Computed properties of LaYGa2S6 (P4/mmm)

The starting structure is that of LaAlO3 (Pm-3m), with O replaced by S and Al replaced by Ga and half of the La replaced by Y in one ordered arrangement.

The geometry is from PBEsol (GPAW, 550 eV cutoff) under symmetry constraints. Values from the machine-learned potential SevenNet-l3i5 follow a separate relaxation.

Computing times, on virtual CPUs of a shared server
Method | k-points | One run
PBEsol (GPAW) | 7×7×4 | 3.2 min on 2 CPUs
TPSS (VASP) | 7×7×4 | not given
SevenNet-l3i5 | n/a | under 1 s on 1 CPU
One run is the wall time to compute the 10-atom cell from scratch, at fixed geometry with those k-points, plus any analysis of its bands, orbitals and charges, which differs between methods.

A machine-learned potential finds that this structure, once disturbed, distorts and gains at least 373 meV per atom. The density of states is a broadened average over interpolated bands, and can be 20% or more from the value at the Fermi level itself. The formation energy's elemental references include the S8 molecule.

The crystal is tetragonal (P4/mmm). Its primitive cell in extended XYZ format, in Å:
10
Lattice="4.6765 0 0 0 4.6765 0 0 0 9.3324" pbc="T T T"
S 2.338 0 6.839
S 0 2.338 6.839
S 0 0 0
S 2.338 0 2.494
S 0 2.338 2.494
S 0 0 4.666
Ga 0 0 7.009
Ga 0 0 2.324
Y 2.338 2.338 4.666
La 2.338 2.338 0

At 0 K, SevenNet-l3i5 finds it unstable, with imaginary vibration at the zone centre (down to 164i cm⁻¹).

Property | Method and value
Formation energy (eV/atom) | PBEsol gives −1.002, SevenNet-l3i5 gives −0.921
Volume per atom (Å³) | PBEsol gives 20.41, SevenNet-l3i5 gives 20.94
Density of states at E_F (states/eV per atom) | PBEsol gives 0.23

It has no band gap in PBEsol, and the states at the Fermi level are mainly S p.